Relaxed structures: CaSn3Se4

In CaSn3Se4, every Ca atom was replaced by Mg, Sr or Pb. Each began in the structure of CaSn3Se4, and the atoms and the lattice relaxed within its symmetry.

CaSn3Se4 (Cmmm), relaxed in PBEsol (our DFT code):
{"group": "Cmmm", "cell": {"a": 8.437, "b": 11.906, "c": 4.199}, "sites": [["Ca", "2a", 0, 0, 0], ["Se", "4h", 0.2451, 0, 0.5], ["Se", "4i", 0, 0.2477, 0], ["Sn", "2b", 0, 0.5, 0], ["Sn", "4f", 0.25, 0.25, 0.5]]}

CaSn3Se4 (Cmmm), relaxed in r2SCAN-L (VASP):
{"group": "Cmmm", "cell": {"a": 8.547, "b": 12.066, "c": 4.258}, "sites": [["Ca", "2a", 0, 0, 0], ["Se", "4h", 0.2435, 0, 0.5], ["Se", "4i", 0, 0.2468, 0], ["Sn", "2b", 0, 0.5, 0], ["Sn", "4f", 0.25, 0.25, 0.5]]}

CaSn3Se4 (Cmmm), relaxed in CAM-B3LYP (our DFT code):
{"group": "Cmmm", "cell": {"a": 8.598, "b": 12.184, "c": 4.302}, "sites": [["Ca", "2a", 0, 0, 0], ["Se", "4h", 0.2442, 0, 0.5], ["Se", "4i", 0, 0.2469, 0], ["Sn", "2b", 0, 0.5, 0], ["Sn", "4f", 0.25, 0.25, 0.5]]}

CaSn3Se4 (Cmmm), relaxed in HSE06 (our DFT code) (doubtful: the run may have ended in a false, metastable or unconverged electronic or spin state):
{"group": "Cmmm", "cell": {"a": 8.583, "b": 12.047, "c": 4.221}, "sites": [["Ca", "2a", 0, 0, 0], ["Se", "4h", 0.2456, 0, 0.5], ["Se", "4i", 0, 0.2476, 0], ["Sn", "2b", 0, 0.5, 0], ["Sn", "4f", 0.25, 0.25, 0.5]]}

MgSn3Se4 (Cmmm), relaxed in PBEsol (our DFT code):
{"group": "Cmmm", "cell": {"a": 8.289, "b": 11.696, "c": 4.133}, "sites": [["Mg", "2a", 0, 0, 0], ["Se", "4h", 0.2324, 0, 0.5], ["Se", "4i", 0, 0.2413, 0], ["Sn", "2b", 0, 0.5, 0], ["Sn", "4f", 0.25, 0.25, 0.5]]}

MgSn3Se4 (Cmmm), relaxed in r2SCAN-L (VASP):
{"group": "Cmmm", "cell": {"a": 8.387, "b": 11.822, "c": 4.174}, "sites": [["Mg", "2a", 0, 0, 0], ["Se", "4h", 0.2294, 0, 0.5], ["Se", "4i", 0, 0.2393, 0], ["Sn", "2b", 0, 0.5, 0], ["Sn", "4f", 0.25, 0.25, 0.5]]}

MgSn3Se4 (Cmmm), relaxed in CAM-B3LYP (our DFT code):
{"group": "Cmmm", "cell": {"a": 8.472, "b": 11.998, "c": 4.227}, "sites": [["Mg", "2a", 0, 0, 0], ["Se", "4h", 0.2302, 0, 0.5], ["Se", "4i", 0, 0.2377, 0], ["Sn", "2b", 0, 0.5, 0], ["Sn", "4f", 0.25, 0.25, 0.5]]}

MgSn3Se4 (Cmmm), relaxed in HSE06 (our DFT code):
{"group": "Cmmm", "cell": {"a": 8.359, "b": 11.792, "c": 4.166}, "sites": [["Mg", "2a", 0, 0, 0], ["Se", "4h", 0.2319, 0, 0.5], ["Se", "4i", 0, 0.2407, 0], ["Sn", "2b", 0, 0.5, 0], ["Sn", "4f", 0.25, 0.25, 0.5]]}

SrSn3Se4 (Cmmm), relaxed in PBEsol (our DFT code):
{"group": "Cmmm", "cell": {"a": 8.546, "b": 12.064, "c": 4.259}, "sites": [["Se", "4h", 0.2456, 0.5, 0.5], ["Se", "4i", 0, 0.2524, 0], ["Sn", "2b", 0, 0.5, 0], ["Sn", "4f", 0.25, 0.25, 0.5], ["Sr", "2a", 0, 0, 0]]}

SrSn3Se4 (Cmmm), relaxed in r2SCAN-L (VASP):
{"group": "Cmmm", "cell": {"a": 8.671, "b": 12.241, "c": 4.323}, "sites": [["Se", "4h", 0.2467, 0.5, 0.5], ["Se", "4i", 0, 0.2519, 0], ["Sn", "2b", 0, 0.5, 0], ["Sn", "4f", 0.25, 0.25, 0.5], ["Sr", "2a", 0, 0, 0]]}

SrSn3Se4 (Cmmm), relaxed in CAM-B3LYP (our DFT code):
{"group": "Cmmm", "cell": {"a": 8.715, "b": 12.321, "c": 4.355}, "sites": [["Se", "4h", 0.247, 0.5, 0.5], ["Se", "4i", 0, 0.2516, 0], ["Sn", "2b", 0, 0.5, 0], ["Sn", "4f", 0.25, 0.25, 0.5], ["Sr", "2a", 0, 0, 0]]}

SrSn3Se4 (Cmmm), relaxed in HSE06 (VASP):
{"group": "Cmmm", "cell": {"a": 8.642, "b": 12.237, "c": 4.316}, "sites": [["Se", "4h", 0.2456, 0.5, 0.5], ["Se", "4i", 0, 0.2522, 0], ["Sn", "2b", 0, 0.5, 0], ["Sn", "4f", 0.25, 0.25, 0.5], ["Sr", "2a", 0, 0, 0]]}

PbSn3Se4 (Cmmm), relaxed in r2SCAN (our DFT code):
{"group": "Cmmm", "cell": {"a": 8.574, "b": 12.119, "c": 4.285}, "sites": [["Pb", "2a", 0, 0, 0], ["Se", "4h", 0.2446, 0.5, 0.5], ["Se", "4i", 0, 0.2526, 0], ["Sn", "2b", 0, 0.5, 0], ["Sn", "4f", 0.25, 0.25, 0.5]]}

PbSn3Se4 (Cmmm), relaxed in r2SCAN-L (VASP):
{"group": "Cmmm", "cell": {"a": 8.614, "b": 12.17, "c": 4.302}, "sites": [["Pb", "2a", 0, 0, 0], ["Se", "4h", 0.2449, 0.5, 0.5], ["Se", "4i", 0, 0.2525, 0], ["Sn", "2b", 0, 0.5, 0], ["Sn", "4f", 0.25, 0.25, 0.5]]}

PbSn3Se4 (Cmmm), relaxed in CAM-B3LYP (our DFT code):
{"group": "Cmmm", "cell": {"a": 8.703, "b": 12.321, "c": 4.353}, "sites": [["Pb", "2a", 0, 0, 0], ["Se", "4h", 0.2459, 0.5, 0.5], ["Se", "4i", 0, 0.2523, 0], ["Sn", "2b", 0, 0.5, 0], ["Sn", "4f", 0.25, 0.25, 0.5]]}

PbSn3Se4 (Cmmm), relaxed in HSE06 (our DFT code):
{"group": "Cmmm", "cell": {"a": 8.572, "b": 12.112, "c": 4.281}, "sites": [["Pb", "2a", 0, 0, 0], ["Se", "4h", 0.2451, 0.5, 0.5], ["Se", "4i", 0, 0.2523, 0], ["Sn", "2b", 0, 0.5, 0], ["Sn", "4f", 0.25, 0.25, 0.5]]}

SrSn3Se4 (Cmmm), held on the lattice of CaSn3Se4, relaxed in r2SCAN (our DFT code):
{"group": "Cmmm", "cell": {"a": 8.527, "b": 12.037, "c": 4.248}, "sites": [["Se", "4h", 0.2458, 0.5, 0.5], ["Se", "4i", 0, 0.2523, 0], ["Sn", "2b", 0, 0.5, 0], ["Sn", "4f", 0.25, 0.25, 0.5], ["Sr", "2a", 0, 0, 0]]}

SrSn3Se4 (Cmmm), held on the lattice of CaSn3Se4, relaxed in PBEsol (our DFT code):
{"group": "Cmmm", "cell": {"a": 8.437, "b": 11.906, "c": 4.199}, "sites": [["Se", "4h", 0.2457, 0.5, 0.5], ["Se", "4i", 0, 0.2524, 0], ["Sn", "2b", 0, 0.5, 0], ["Sn", "4f", 0.25, 0.25, 0.5], ["Sr", "2a", 0, 0, 0]]}

SrSn3Se4 (Cmmm), held on the lattice of CaSn3Se4, relaxed in r2SCAN-L (VASP):
{"group": "Cmmm", "cell": {"a": 8.547, "b": 12.066, "c": 4.258}, "sites": [["Se", "4h", 0.2466, 0.5, 0.5], ["Se", "4i", 0, 0.2519, 0], ["Sn", "2b", 0, 0.5, 0], ["Sn", "4f", 0.25, 0.25, 0.5], ["Sr", "2a", 0, 0, 0]]}

SrSn3Se4 (Cmmm), held on the lattice of CaSn3Se4, relaxed in CAM-B3LYP (our DFT code):
{"group": "Cmmm", "cell": {"a": 8.597, "b": 12.184, "c": 4.303}, "sites": [["Se", "4h", 0.2474, 0.5, 0.5], ["Se", "4i", 0, 0.2511, 0], ["Sn", "2b", 0, 0.5, 0], ["Sn", "4f", 0.25, 0.25, 0.5], ["Sr", "2a", 0, 0, 0]]}

SrSn3Se4 (Cmmm), held on the lattice of CaSn3Se4, relaxed in HSE06 (our DFT code) (doubtful: the run may have ended in a false, metastable or unconverged electronic or spin state):
{"group": "Cmmm", "cell": {"a": 8.58, "b": 12.047, "c": 4.222}, "sites": [["Se", "4h", 0.246, 0.5, 0.5], ["Se", "4i", 0, 0.2519, 0], ["Sn", "2b", 0, 0.5, 0], ["Sn", "4f", 0.25, 0.25, 0.5], ["Sr", "2a", 0, 0, 0]]}
